Relaxed structures: Ti6GaSb

In Ti6GaSb at 7.5 GPa, every Ga atom was replaced by In or Sn. Each began in the structure of Ti6GaSb, and the atoms and the lattice relaxed at 7.5 GPa within its symmetry.

Ti6InSb (P-6m2), at 7.5 GPa, relaxed in r2SCAN (VASP):
{"group": "P-6m2", "cell": {"a": 5.771, "c": 4.678}, "sites": [["In", "1a", 0, 0, 0], ["Sb", "1f", "2/3", "1/3", 0.5], ["Ti", "3j", 0.0021, 0.5011, 0], ["Ti", "3k", 0.1694, 0.3388, 0.5]]}

Ti6InSb (P-6m2), at 7.5 GPa, relaxed in PBE (GPAW):
{"group": "P-6m2", "cell": {"a": 5.777, "c": 4.681}, "sites": [["In", "1a", 0, 0, 0], ["Sb", "1f", "2/3", "1/3", 0.5], ["Ti", "3j", 0.0027, 0.5013, 0], ["Ti", "3k", 0.17, 0.34, 0.5]]}

Ti6SnSb (P-6m2), at 7.5 GPa, relaxed in r2SCAN (VASP):
{"group": "P-6m2", "cell": {"a": 5.771, "c": 4.666}, "sites": [["Sb", "1f", "2/3", "1/3", 0.5], ["Sn", "1a", 0, 0, 0], ["Ti", "3j", 0.0043, 0.5021, 0], ["Ti", "3k", 0.1699, 0.3398, 0.5]]}

Ti6SnSb (P-6m2), at 7.5 GPa, relaxed in PBE (GPAW):
{"group": "P-6m2", "cell": {"a": 5.783, "c": 4.665}, "sites": [["Sb", "1f", "2/3", "1/3", 0.5], ["Sn", "1a", 0, 0, 0], ["Ti", "3j", 0.0048, 0.5024, 0], ["Ti", "3k", 0.1703, 0.3407, 0.5]]}
